Relaxed structures: LuAlO3

The crystal structure of LuAlO3 was changed from R-3c to P63/mmc or R3c. The composition was held, and the atoms and the lattice relaxed within each structure's symmetry.

LuAlO3 (R-3c), unstable to distortion according to a learned potential, relaxed in PBE (VASP):
{"group": "R-3c", "cell": {"a": 5.254, "c": 12.606}, "sites": [["Al", "6b", 0, 0, 0], ["Lu", "6a", 0, 0, 0.25], ["O", "18e", 0, 0.4127, 0.75]]}

LuAlO3 (P63/mmc), unstable to distortion according to a learned potential, relaxed in PBE (VASP):
{"group": "P6_3/mmc", "cell": {"a": 3.385, "c": 11.499}, "sites": [["Al", "2c", "1/3", "2/3", 0.25], ["Lu", "2a", 0, 0, 0], ["O", "2b", 0, 0, 0.25], ["O", "4f", "1/3", "2/3", 0.0899]]}
